Relaxed structures: LiAlC2O6

In LiAlC2O6, one O atom in 24 was replaced by N or P. All runs used one cell of 40 atoms, in which the atoms and the lattice relaxed.

N substituting for O in LiAlC2O6 (R-3), 1 in 24, spin-polarized, relaxed in LDA (VASP):
40
Lattice="4.5068 2.5927 -4.7589 -4.5062 2.5886 -4.7604 0.0032 5.1861 4.7621" pbc="T T T"
Al -2.255 3.883 -7.135
C 0.004 5.171 -6.053
O 0.557 6.329 -6.052
O 0.736 4.116 -6.045
O -1.276 5.07 -6.04
Li -4.5 2.601 -4.751
Li -2.244 6.484 -4.76
Li 2.253 6.473 -4.757
Li -0.02 2.577 -4.678
O -2.807 2.725 -3.486
O 1.703 2.728 -3.469
C -2.26 3.886 -3.481
C 2.253 3.888 -3.472
O -0.979 3.99 -3.494
O 3.535 3.99 -3.474
O -2.989 4.941 -3.486
O 1.524 4.942 -3.495
O -0.566 6.626 -3.504
C -0.007 7.782 -3.472
O 1.274 7.872 -3.462
O -0.727 8.842 -3.464
Al -2.248 1.299 -2.386
Al -0.018 5.197 -2.411
Al 4.505 5.179 -2.38
O 0.73 1.548 -1.281
O -1.279 2.503 -1.294
C 0 2.604 -1.296
O 0.556 3.763 -1.299
O -1.548 5.404 -1.307
O -3.542 6.376 -1.28
C -2.261 6.468 -1.296
C 2.292 6.497 -1.265
O -1.702 7.624 -1.286
O 2.844 7.666 -1.3
O 3.029 5.431 -1.222
N 0.998 6.368 -1.239
O -0.553 4.022 1.28
C 0 5.181 1.292
O 1.279 5.28 1.301
O -0.729 6.239 1.275

P substituting for O in LiAlC2O6 (R-3), 1 in 24, spin-polarized, relaxed in LDA (VASP):
40
Lattice="5.0273 2.605 -5.418 -4.1276 2.5211 -4.6393 -0.3748 5.3572 5.1519" pbc="T T T"
Al 0.715 7.783 -7.485
Al -1.59 3.799 -7.291
O 1.596 4.14 -6.591
C 0.811 5.131 -6.441
O 1.286 6.331 -6.396
O -0.456 4.948 -6.274
Li -1.425 6.446 -5.287
Li 2.422 6.592 -4.718
Li 0.061 2.628 -4.543
O 3.715 4.108 -3.781
C 2.458 3.948 -3.706
O 1.665 4.976 -3.728
O -0.309 6.698 -3.666
O 1.932 2.777 -3.627
O -0.89 4.064 -3.587
O 1.487 8.028 -3.632
O -2.634 2.693 -3.468
C 0.205 7.882 -3.521
C -2.163 3.896 -3.425
O -2.93 4.892 -3.284
O -0.546 8.883 -3.318
Al 0.167 5.224 -2.576
O 3.383 7.821 -1.666
O 3.481 5.58 -1.574
O 0.832 3.796 -1.476
O 1.112 1.594 -1.41
O -0.944 2.46 -1.428
C 0.313 2.615 -1.437
O -1.29 5.466 -1.397
C 2.804 6.679 -1.432
C -1.997 6.49 -1.17
O -1.484 7.676 -1.065
O -3.264 6.347 -0.994
P 1.157 6.635 -0.928
Li -4.061 7.849 0.023
O -0.765 4.127 1.503
C -0.23 5.299 1.544
O -1.003 6.341 1.503
O 1.029 5.441 1.593
Al -2.407 6.629 2.77
